Relaxed structures: WTiO4

Biaxial strain was applied to WTiO4 in the (100) plane. Positive strain is tensile. Indices refer to the conventional cell of the ordered crystal (Cmmm). On the tetragonal axes of the simpler crystal in which Ti and W aren't told apart, (100) is of the type {110}. The atoms and the rest of the lattice relaxed, so that the only stress is the imposed one.

WTiO4 (Cmmm), -1.5% biaxial strain in the (100) plane, relaxed in PBE (VASP):
{"group": "Cmmm", "cell": {"a": 6.722, "b": 6.822, "c": 2.832}, "sites": [["O", "4g", 0.2066, 0, 0], ["O", "4j", 0, 0.2896, 0.5], ["Ti", "2d", 0, 0, 0.5], ["W", "2b", 0, 0.5, 0]]}

WTiO4 (Cmmm), -3% biaxial strain in the (100) plane, relaxed in PBE (VASP):
{"group": "Cmmm", "cell": {"a": 6.718, "b": 6.762, "c": 2.789}, "sites": [["O", "4h", 0.2126, 0.5, 0.5], ["O", "4i", 0, 0.2087, 0], ["Ti", "2d", 0, 0, 0.5], ["W", "2b", 0, 0.5, 0]]}

WTiO4 (Cmmm), -4.5% biaxial strain in the (100) plane, relaxed in PBE (VASP):
{"group": "Cmmm", "cell": {"a": 6.614, "b": 6.805, "c": 2.746}, "sites": [["O", "4h", 0.2145, 0.5, 0.5], ["O", "4i", 0, 0.2112, 0], ["Ti", "2d", 0, 0, 0.5], ["W", "2b", 0, 0.5, 0]]}

WTiO4 (Cmmm), -4.5% biaxial strain in the (100) plane, other dimensions held, relaxed in PBE (VASP):
{"group": "Cmmm", "cell": {"a": 6.614, "b": 6.685, "c": 2.746}, "sites": [["O", "4h", 0.2145, 0.5, 0.5], ["O", "4i", 0, 0.209, 0], ["Ti", "2d", 0, 0, 0.5], ["W", "2b", 0, 0.5, 0]]}
